Relaxed structures: Al2PAs

One point defect at a time was put into Al2PAs: P-on-Al antisite (next to 3 As and 1 P); As interstitial; H interstitial. The perfect cell has 28 atoms. Its lattice was held, and the atoms relaxed.

A neutral P-on-Al antisite (next to 3 As and 1 P) in Al2PAs (R3m), 28-atom cell, relaxed in PBEsol (VASP):
{"group": "R3", "cell": {"a": 10.429, "c": 19.316}, "sites": [["Al", "3a", 0, 0, 0.7119], ["Al", "9b", 0.0477, 0.8088, 0.8842], ["Al", "9b", 0.0486, 0.8102, 0.3789], ["Al", "9b", 0.1435, 0.4291, 0.7103], ["Al", "9b", 0.1456, 0.428, 0.2169], ["As", "3a", 0, 0, 0.8394], ["As", "9b", 0.0508, 0.8108, 0.5058], ["As", "9b", 0.1416, 0.4273, 0.8371], ["P", "3a", 0, 0, 0.2171], ["P", "3a", 0, 0, 0.3447], ["P", "9b", 0.0483, 0.8091, 0.0065], ["P", "9b", 0.1432, 0.4288, 0.3394]]}

A neutral As interstitial in Al2PAs (R3m), 28-atom cell, spin-polarized, relaxed in PBEsol (VASP):
29
Lattice="-6.4388 -1.1379 5.9127 -6.4388 5.6895 -1.9709 -6.4388 -4.5516 -3.9418" pbc="T T T"
P -12.095 0.113 -4.11
Al -9.731 -0.002 -3.998
P -11.866 -2.344 -2.2
Al -9.633 -3.331 -1.996
As -8.791 -1.053 -1.996
Al -12.804 1.015 -2.028
As -15.267 1.138 -1.973
P -5.591 1.079 -1.976
Al -9.742 3.409 -1.991
Al -6.366 -1.138 -1.909
Al -6.476 2.45 -0.299
P -5.65 -2.424 -0.072
As -15.245 -2.25 -0.048
Al -12.797 -2.139 0.041
Al -9.71 0.013 -0.021
As -2.453 0.006 -0.018
As -8.888 2.296 -0.02
P -12.064 0.107 0.053
Al -12.877 -5.558 1.872
Al -6.535 -1.684 1.946
As -8.906 -1.164 1.946
Al -9.767 -3.431 1.964
P -12.118 -3.316 2.008
Al -12.87 1.047 2.045
As -15.312 1.133 1.957
Al -9.755 3.426 1.954
P -12.125 3.245 2.085
As -5.45 0.221 2.86
Al -9.669 0.034 3.925

A neutral H interstitial in Al2PAs (R3m), 28-atom cell, spin-polarized, relaxed in PBEsol (VASP):
29
Lattice="-6.4388 -1.1379 5.9127 -6.4388 5.6895 -1.9709 -6.4388 -4.5516 -3.9418" pbc="T T T"
P -12.053 0.073 -3.968
Al -9.689 0.064 -3.956
Al -9.613 -3.357 -1.966
As -8.812 -1.071 -1.989
Al -6.369 -1.084 -1.981
As -15.266 1.192 -1.954
Al -12.813 1.166 -1.983
P -5.61 1.167 -1.964
Al -9.671 3.437 -1.97
P -5.592 -2.278 -0.067
Al -6.377 2.392 -0.077
As -15.258 -2.222 -0.002
Al -9.686 0.05 -0.029
As -2.398 0.028 0.003
P -12.044 0.096 0.009
As -8.816 2.317 0.004
Al -12.815 -2.142 0.063
Al -12.832 -5.616 1.979
P -12.081 -3.363 1.968
Al -9.717 -3.367 1.982
Al -6.652 -1.92 1.976
As -8.901 -1.074 1.975
H -6.097 0.147 1.971
As -15.252 1.19 1.964
Al -12.798 1.183 1.993
P -5.53 1.484 1.97
P -12.024 3.43 2.05
Al -9.664 3.465 1.966
Al -9.687 0.062 3.974
